Trigonal MoAg2 from first principles

MoAg2 was modelled from MoPd2 (R-3m) by replacing Pd by Ag.

r2SCAN: meta-GGA DFT (our DFT code), gave the structure
HSE06: hybrid DFT (our DFT code), relaxed for itself

Computing times, on virtual CPUs of a shared AMD EPYC server
Method | k-points | One run
r2SCAN (our DFT code) | 15×15×15 | 51 s on 1 CPU
r2SCAN (VASP) | 15×15×15 | not given
r2SCAN+SOC (our DFT code) | 15×15×15 | 58 s on 2 CPUs
HSE06 (our DFT code) | 12×12×12 | 24 s on 8 CPUs
RPA@r2SCAN (VASP) | n/a | not given
One run is the wall time to compute the 3-atom cell from scratch, at fixed geometry with those k-points, plus any analysis of its bands, orbitals and charges, which differs between methods. The RPA's time for a cell covers about twenty starts of its program, on the primitive cell and several k-meshes, which count as one run.

A machine-learned potential finds that this structure, once disturbed, distorts and gains at least 24 meV per atom. The plasma energy is the unscreened one, from the bands' slopes on the Fermi surface, which was sampled on a fine grid of its own, and not on the k-mesh. It is not the plasmon's energy, which is shifted by transitions between bands. Among metals that have been measured, Drude fits to optical data mostly come within 10% of such values for simple and noble metals. They are up to about 40% lower for transition metals and their compounds, and lower still for strongly correlated ones. The mean over directions is a root mean square. The product ρλ of resistivity and mean free path follows from the Fermi surface alone, which was sampled on a fine grid of its own, and not on the k-mesh. It assumes one mean free path λ for all electrons, and gives neither ρ nor λ by itself. The smaller it is, the less resistivity a thin film's or wire's surfaces add. As a guide to real films it is rough: among metals that have been measured, fits to resistivity against thickness match it for some, and are larger for most, at times tenfold. The mean over directions is a harmonic one, and can be far from the value in any one direction: here the values in the basal plane and along c differ by a factor of up to 1.7. HSE06 tends to make a metal's bands too wide and its moments too large, so a GGA is often nearer to measurement.

Trigonal, R-3m (No. 166, hexagonal axes), with a = 2.784 Å, c = 22.152 Å
Mo 3a (0, 0, 0)
Ag 6c (0, 0, 0.2225)

At 0 K, PBEsol in our DFT code finds no imaginary vibration at the zone centre, though the machine-learned potential PET-MAD-S 1.6 finds it unstable against strain. In r2SCAN it is unstable against its elements. The RPA's numerical error is about 5 meV per atom in a crystal with a clear gap and 15 in one without, or at times three times that, so it doesn't resolve smaller differences. In RPA@r2SCAN (VASP), at the r2SCAN geometry, this crystal's formation energy from the elements is 0.397 eV/atom.

Formation energy (eV/atom): r2SCAN gives 0.423, HSE06 gives 0.497
Volume per atom (Å³): r2SCAN gives 16.52, HSE06 gives 16.57
Drude plasma energy (mean over directions), in eV: r2SCAN gives 7.31
Resistivity times mean free path, ρλ (mean over directions), in 10⁻¹⁶ Ω m²: r2SCAN gives 7.03

It has no band gap in r2SCAN, and the states at the Fermi level are mainly Mo d. It has none in HSE06 either.